Relaxed structures: In5GaP4Sb2

One point defect at a time was put into In5GaP4Sb2: Sb-on-P antisite; In vacancy (site 1 of 3); P interstitial. The perfect cell has 24 atoms. Its lattice was held, and the atoms relaxed.

In5GaP4Sb2 (started in C222), relaxed in r2SCAN+SOC:
{"group": "P2", "cell": {"a": 6.036, "b": 6.046, "c": 9.557, "beta": 108.41}, "sites": [["Ga", "1a", 0, 0.5, 0], ["In", "1c", 0.5, 0, 0], ["In", "2e", 0.1515, 0, 0.3031], ["In", "2e", 0.3461, 0.5, 0.692], ["P", "2e", 0.1656, 0.7366, 0.8542], ["P", "2e", 0.3113, 0.2633, 0.1458], ["Sb", "1b", 0, 0.2445, 0.5], ["Sb", "1d", 0.5, 0.7556, 0.5]]}

A neutral Sb-on-P antisite in In5GaP4Sb2 (C222), 24-atom cell, relaxed in r2SCAN:
24
Lattice="6.0443 -0.0001 -6.0415 -6.0443 0.0001 -6.0415 -3.0223 9.0642 0" pbc="T T T"
P -1.437 1.36 -10.463
P -1.581 7.769 -10.486
In -0.117 6.147 -9.185
Ga -0.011 0.015 -9.052
In -3.016 2.789 -9.013
P -4.564 1.298 -7.641
P 1.415 1.36 -7.635
P -4.465 7.749 -7.634
Sb 1.575 7.693 -7.64
Sb -1.565 4.557 -7.501
In -6.019 2.693 -6.074
In -0.013 2.802 -6.079
In 2.949 0.092 -5.965
In -3.039 6.351 -6.029
In -6.026 9.06 -6.036
In 3.121 6.197 -5.912
Sb -4.526 4.492 -4.616
P -1.431 1.373 -4.489
Sb 1.498 4.493 -4.51
P -1.574 7.749 -4.454
Ga 0.082 0.09 -3.121
In -3.024 2.799 -3.019
In -0.004 6.281 -3.011
Sb -1.476 4.496 -1.473

A neutral Sb-on-P antisite in In5GaP4Sb2 (C222), 24-atom cell, relaxed in PBEsol (doubtful: it relaxed to a cell whose proportions differ from the given one's by over 8%):
24
Lattice="6.0106 0.0003 -6.0146 -6.0106 -0.0003 -6.0146 -3.0049 9.0315 0" pbc="T T T"
P -1.428 1.357 -10.416
P -1.568 7.743 -10.439
In -0.119 6.117 -9.149
Ga -0.007 0.017 -9.011
In -2.999 2.775 -8.972
P -4.536 1.288 -7.605
P 1.414 1.358 -7.602
P -4.439 7.725 -7.6
Sb 1.566 7.66 -7.608
Sb -1.56 4.543 -7.461
In -5.99 2.674 -6.054
In -0.011 2.785 -6.055
In -3.024 6.339 -5.998
In -5.989 9.024 -6.007
In 2.936 0.096 -5.939
In 3.102 6.175 -5.876
Sb -4.502 4.473 -4.606
P -1.425 1.37 -4.471
Sb 1.483 4.476 -4.485
P -1.559 7.722 -4.436
Ga 0.081 0.091 -3.111
In -3.006 2.79 -3.009
In -0.004 6.265 -2.993
Sb -1.47 4.485 -1.465

A neutral Sb-on-P antisite in In5GaP4Sb2 (C222), 24-atom cell, relaxed in r2SCAN+SOC:
24
Lattice="6.0364 0 -6.0455 -6.0364 0 -6.0455 -3.0182 9.0681 0" pbc="T T T"
P -1.435 1.362 -10.47
P -1.579 7.772 -10.495
In -0.116 6.152 -9.191
Ga -0.011 0.016 -9.058
In -3.012 2.791 -9.019
P -4.557 1.299 -7.646
P 1.414 1.361 -7.639
Sb 1.574 7.696 -7.643
P -4.459 7.752 -7.639
Sb -1.561 4.559 -7.507
In -6.01 2.695 -6.077
In -0.013 2.802 -6.083
In 2.946 0.092 -5.968
In -3.034 6.352 -6.033
In -6.018 9.062 -6.041
In 3.117 6.197 -5.916
Sb -4.52 4.495 -4.617
P -1.431 1.373 -4.493
Sb 1.494 4.495 -4.512
P -1.572 7.753 -4.458
Ga 0.081 0.091 -3.123
In -3.02 2.8 -3.02
In -0.004 6.285 -3.014
Sb -1.473 4.498 -1.476

A neutral In vacancy (site 1 of 3) in In5GaP4Sb2 (C222), 24-atom cell, relaxed in r2SCAN:
23
Lattice="6.0443 -0.0001 -6.0415 -6.0443 0.0001 -6.0415 -3.0223 9.0642 0" pbc="T T T"
P -1.323 1.444 -10.583
P -1.586 7.783 -10.497
In 0.076 6.289 -9.19
Ga -0.049 0.058 -9.099
In -3.03 2.557 -9.077
P 1.619 7.713 -7.666
P 1.473 1.312 -7.626
P -4.755 1.495 -7.558
Sb -1.562 4.556 -7.565
P -4.494 7.797 -7.609
In -3.119 0.124 -6.089
In 3.165 6.311 -6.139
In 3.11 0.015 -5.999
In 0.011 2.718 -6.044
In -3.155 6.33 -5.959
Sb -4.868 4.276 -4.874
Sb 1.564 4.569 -4.525
P -1.457 1.348 -4.443
P -1.594 7.722 -4.436
Ga 0.052 0.063 -2.986
In -3.016 2.883 -3.006
In -0.085 6.281 -2.892
Sb -1.154 4.26 -1.136

A neutral In vacancy (site 1 of 3) in In5GaP4Sb2 (C222), 24-atom cell, relaxed in PBEsol (doubtful: it relaxed to a cell whose proportions differ from the given one's by over 8%):
23
Lattice="6.0106 0.0003 -6.0146 -6.0106 -0.0003 -6.0146 -3.0049 9.0315 0" pbc="T T T"
P -1.295 1.479 -10.571
P -1.576 7.752 -10.461
In 0.088 6.265 -9.166
Ga -0.056 0.065 -9.07
In -3.015 2.536 -9.043
P 1.465 1.3 -7.592
P 1.613 7.68 -7.63
P -4.479 7.776 -7.575
P -4.756 1.54 -7.5
Sb -1.566 4.552 -7.539
In -3.11 0.138 -6.065
In 3.177 6.27 -6.14
In 3.095 0.011 -5.965
In 0.009 2.711 -6.02
In -3.155 6.315 -5.913
Sb -4.853 4.222 -4.867
Sb 1.564 4.562 -4.504
P -1.454 1.347 -4.423
P -1.581 7.696 -4.401
Ga 0.05 0.077 -2.965
In -3 2.877 -2.985
In -0.098 6.242 -2.854
Sb -1.106 4.173 -1.102

A neutral In vacancy (site 1 of 3) in In5GaP4Sb2 (C222), 24-atom cell, relaxed in r2SCAN+SOC:
23
Lattice="6.0364 0 -6.0455 -6.0364 0 -6.0455 -3.0182 9.0681 0" pbc="T T T"
P -1.319 1.445 -10.596
P -1.585 7.784 -10.507
In 0.075 6.299 -9.193
Ga -0.053 0.057 -9.107
In -3.025 2.544 -9.085
P 1.614 7.717 -7.667
P 1.472 1.312 -7.633
P -4.749 1.495 -7.561
Sb -1.561 4.558 -7.573
P -4.483 7.797 -7.613
In -3.114 0.122 -6.094
In 3.158 6.313 -6.146
In 3.105 0.017 -5.999
In 0.01 2.714 -6.049
In -3.15 6.331 -5.957
Sb -4.857 4.285 -4.867
Sb 1.562 4.57 -4.525
P -1.457 1.348 -4.445
P -1.59 7.724 -4.439
Ga 0.053 0.062 -2.987
In -3.013 2.886 -3.007
In -0.082 6.29 -2.894
Sb -1.155 4.269 -1.149

A neutral P interstitial in In5GaP4Sb2 (C222), 24-atom cell, relaxed in r2SCAN:
25
Lattice="6.0443 -0.0001 -6.0415 -6.0443 0.0001 -6.0415 -3.0223 9.0642 0" pbc="T T T"
P -1.537 1.323 -10.396
P -1.655 7.905 -10.433
In -0.125 6.389 -9.064
Ga -0.104 0.011 -9.007
In -3.097 2.834 -8.998
P -4.623 1.279 -7.623
P -4.49 7.738 -7.644
P 1.549 7.735 -7.592
P 1.356 1.073 -7.463
Sb -1.5 4.533 -7.518
In 0.063 2.783 -6.069
In -2.987 6.372 -6.098
In -6.086 2.568 -5.98
In 3.062 6.417 -5.965
In -6.044 9.035 -6.047
In -0.009 8.94 -5.898
Sb -4.756 4.745 -4.777
Sb 1.551 4.552 -4.59
P -1.361 1.242 -4.486
P -1.618 7.65 -4.359
In 0.06 6.257 -3.035
Ga -3.034 9.002 -2.977
In -3.038 2.243 -2.926
P -3.657 4.539 -2.461
Sb -1.331 4.666 -1.307

A neutral P interstitial in In5GaP4Sb2 (C222), 24-atom cell, relaxed in PBEsol (doubtful: it relaxed to a cell whose proportions differ from the given one's by over 8%):
25
Lattice="6.0106 0.0003 -6.0146 -6.0106 -0.0003 -6.0146 -3.0049 9.0315 0" pbc="T T T"
P -1.632 7.915 -10.391
P -1.551 1.31 -10.341
In -0.131 6.373 -9.056
Ga -0.124 0.005 -8.958
In -3.102 2.828 -8.957
P -4.602 1.275 -7.583
P -4.475 7.686 -7.596
P 1.547 7.683 -7.572
Sb -1.482 4.517 -7.506
P 1.35 1.046 -7.426
In 0.093 2.787 -6.064
In -2.953 6.342 -6.068
In -5.991 9.025 -6.022
In -6.059 2.548 -5.933
In 3.094 6.418 -5.947
In 0.002 8.884 -5.877
Sb -4.689 4.698 -4.73
Sb 1.566 4.561 -4.592
P -1.343 1.274 -4.475
P -1.614 7.628 -4.335
In 0.051 6.226 -3.032
Ga -3.031 8.983 -2.965
In -3.038 2.242 -2.917
P -3.708 4.522 -2.361
Sb -1.335 4.617 -1.326

A neutral P interstitial in In5GaP4Sb2 (C222), 24-atom cell, relaxed in r2SCAN+SOC:
25
Lattice="6.0364 0 -6.0455 -6.0364 0 -6.0455 -3.0182 9.0681 0" pbc="T T T"
P -1.534 1.324 -10.403
P -1.652 7.905 -10.439
In -0.124 6.39 -9.066
Ga -0.103 0.012 -9.013
In -3.092 2.834 -9.005
P -4.616 1.279 -7.627
P -4.484 7.742 -7.648
P 1.547 7.738 -7.594
P 1.354 1.076 -7.468
Sb -1.499 4.533 -7.522
In 0.06 2.783 -6.071
In -2.983 6.376 -6.103
In -6.076 2.569 -5.984
In 3.058 6.417 -5.969
In -6.038 9.037 -6.05
In -0.009 8.946 -5.902
Sb -4.753 4.749 -4.784
Sb 1.548 4.552 -4.593
P -1.361 1.241 -4.488
P -1.615 7.654 -4.363
In 0.061 6.261 -3.037
Ga -3.03 9.005 -2.978
In -3.036 2.248 -2.929
P -3.649 4.545 -2.467
Sb -1.326 4.67 -1.307
